Computed properties of HfC12 (Fm-3m)

This crystal was built from HfB12 (Fm-3m) by replacing B by C.

Method
r2SCAN: meta-GGA DFT (VASP), gave the structure
HSE06: hybrid DFT (VASP), at the r2SCAN geometry
WC+SOC: plane-wave DFT with the Wu-Cohen GGA (GPAW), at the r2SCAN geometry

Computing times, on virtual CPUs of a shared Intel Xeon server
Method | k-points | One run
r2SCAN (VASP) | 8×8×8 | not given
WC+SOC (GPAW) | 8×8×8 | 2.7 min on 2 CPUs
HSE06 (VASP) | 8×8×8 | not given
RPA@r2SCAN (VASP) | n/a | not given
One run is the wall time to compute the 13-atom cell from scratch, at fixed geometry with those k-points, plus any analysis of its bands, orbitals and charges, which differs between methods. HSE06 (VASP) takes its exact exchange from every second k-point along each axis. The RPA's time for a cell covers about twenty starts of its program, on the primitive cell and several k-meshes, which count as one run.

A machine-learned potential finds that this structure, once disturbed, distorts and gains at least 1576 meV per atom. The formation energy's elemental references include diamond-cubic C. Optical values are for the mean permittivity over polarisations, from direct transitions, broadened by 0.1 eV or more, and lack excitons, local fields and phonons. They have a k-mesh of their own (12×12×12), which can leave them a few per cent off. Free electrons have Gaussian fillings of 0.2 eV here, and an assumed damping of 0.1 eV. In tests on known metals, the reflectance of orange or red light was typically 5 points off, but up to 30 in coloured ones such as copper and gold. In tests on known crystals, the index and extinction at 193 nm were typically 0.1 off, and at times 0.6. HSE06 tends to make a metal's bands too wide and its moments too large, so a GGA is often nearer to measurement. The density of states is a broadened average over interpolated bands, and can be 20% or more from the value at the Fermi level itself.

Structure
{"space_group": "Fm-3m (No. 225)", "abc_angstrom": [7.17, 7.17, 7.17], "angles": [90, 90, 90], "sites": [["C", "48i", 0, 0.1786, 0.3214], ["Hf", "4a", 0, 0, 0]]}

Properties
Property | Method and value
Formation energy (eV/atom) | r2SCAN gives 2.261
Volume per atom (Å³) | r2SCAN gives 7.09
Reflectance at 589 nm (%) | r2SCAN gives 63.6
Refractive index at 589 nm | r2SCAN gives 2.82
Extinction coefficient at 193 nm | r2SCAN gives 1.98
Density of states within 0.4 eV of E_F (states/eV per atom) | r2SCAN gives 0.37, HSE06 gives 0.27, WC+SOC gives 0.42

It has no band gap in r2SCAN, and the states at the Fermi level are mainly C p, Hf d and C s. It has none in HSE06 either.

Stability
At 0 K, the machine-learned potential PET-OMAD-S finds it unstable, with imaginary vibration at the zone centre (down to 864i cm⁻¹). In r2SCAN it is unstable against its elements. The RPA's numerical error is about 5 meV per atom in a crystal with a clear gap and 15 in one without, or at times three times that, so it doesn't resolve smaller differences. In RPA@r2SCAN (VASP), at the r2SCAN geometry, this crystal's formation energy from the elements is 2.354 eV/atom.